Mn2Cr2Ta2O9 (C2/c)

The starting structure is that of Mn4Ta2O9 (P-3c1), with the Mn on one of its sites replaced by Cr.

Method
VASP relaxed the atoms and the lattice in PBE+U, with PBE PAW potentials (O, Cr_pv, Mn_pv, Ta_pv), a 520 eV cutoff, Gaussian smearing of 0.05 eV, U = 3.7 eV on Cr d, U = 3.9 eV on Mn d and 5×5×2 k-points along the computed cell's own vectors. r2SCAN was run once at that geometry, with no U, from the same starting spins. Its potential for Cr has the 3p shell in the core. The spins are collinear and spin–orbit coupling is left out, so no moment has an orbital part. An atom's moment is the part within a sphere round it, so the atoms' moments needn't add up to the cell's. In a test, such moments on V to Ni lay typically 0.2 to 0.4 μB from measured ordered moments. In a test, a search of spin orders like the one below ended with antiparallel spins for three in four known antiferromagnets, and with parallel ones for seven in eight ferromagnets.

Computing times, on virtual CPUs of a shared Intel Xeon server
Method | k-points | Work | Runs | Total CPU time
PBE+U (VASP) | 5×5×2 | 1 cell of 30 atoms, relaxed | 33 | 28 h
r2SCAN (VASP) | 5×5×2 | 1 cell of 30 atoms, fixed geometry | 1 | 1.8 h
A total includes any relaxation, mostly from another method's geometry, and further runs for band edges, spin states, other properties or references, whose cells and meshes can differ.

The PBE+U formation energy is against the pure elements, each relaxed by the same method but with no U on Cr or Mn. It includes the fitted corrections of Wang et al. (2021) that the Materials Project uses: −0.687 eV for each O, −1.999 eV for each Cr and −1.668 eV for each Mn. In a test on known compounds, such values lay typically 0.05 eV per atom from measured enthalpies, and over 0.18 in one case of ten. It doesn't show whether the crystal is stable against other compounds.

Structure
The crystal is monoclinic (C2/c). Its 30-atom cell in POSCAR format:
Mn2Cr2Ta2O9
1.0
5.4522 -0.1032 0.2322
-2.8155 4.6702 -0.2322
0.6252 -0.361 14.6754
O Cr Mn Ta
18 4 4 4
Direct
0.2532 0.9802 0.249
0.9804 0.253 0.2503
0.6971 0.6968 0.2496
0.7459 0.0184 0.7503
0.0187 0.7457 0.749
0.3021 0.3018 0.7496
0.7327 0.6669 0.5849
0.369 0.0349 0.5837
0.0226 0.3207 0.5928
0.0352 0.3687 0.9155
0.321 0.0224 0.9065
0.6672 0.7325 0.9143
0.2664 0.3317 0.4143
0.6301 0.9637 0.4155
0.9765 0.6779 0.4065
0.964 0.6299 0.0837
0.6782 0.9762 0.0928
0.3319 0.2662 0.0849
0.6647 0.3368 0.4864
0.6621 0.3341 0.9864
0.337 0.6645 0.0129
0.3344 0.6618 0.5129
0.6916 0.3403 0.695
0.6585 0.3073 0.195
0.3406 0.6913 0.8042
0.3075 0.6583 0.3042
0.9753 0.9843 0.3548
0.9846 0.9751 0.1445
0.0238 0.0143 0.6445
0.0146 0.0235 0.8548

Spin moments in μB, in the same order of atoms:
PBE+U: 0.04 0.04 0.04 0.04 0.04 0.04 0.02 0.00 0.02 0.00 0.02 0.02 0.02 0.00 0.02 0.00 0.02 0.02 3.75 3.75 3.75 3.75 4.62 4.62 4.62 4.62 0.08 0.08 0.08 0.08
r2SCAN: 0.06 0.06 0.06 0.06 0.06 0.06 0.04 0.01 0.04 0.01 0.04 0.04 0.04 0.01 0.04 0.01 0.04 0.04 3.72 3.72 3.72 3.72 4.54 4.54 4.54 4.54 0.11 0.11 0.11 0.11

Results
Net spin moment of the 30-atom cell: PBE+U gives 36.00 μB, r2SCAN gives 35.99 μB
Formation energy: PBE+U gives −2.616 eV/atom
Volume: PBE+U gives 12.28 Å³ per atom

In PBE+U the state given has parallel spins, and a gap at the computed k-points. Its spins started with sizes of 4 μB on Cr and 5 μB on Mn. The crystal was first relaxed from a start with parallel spins, and two other patterns of signs were then tried at that geometry. The first state was taken further. The nearest other had antiparallel spins that cancel, and lay 19 meV per atom of Cr or Mn above it. An order that wasn't tried may lie lower. While the symmetry was kept, the lowest of these states had partly filled d levels and no gap. So it was relaxed again with no symmetry, which lets the d orbitals fill otherwise. That lowered it by 64 meV per atom, and gave the structure and values here. The orders weren't compared again. Any distortions of under 0.02 Å were then averaged out. The crystal started in the space group P-3c1 and ended in C2/c. That change may belong to this one state at 0 K, and need not be seen in a sample.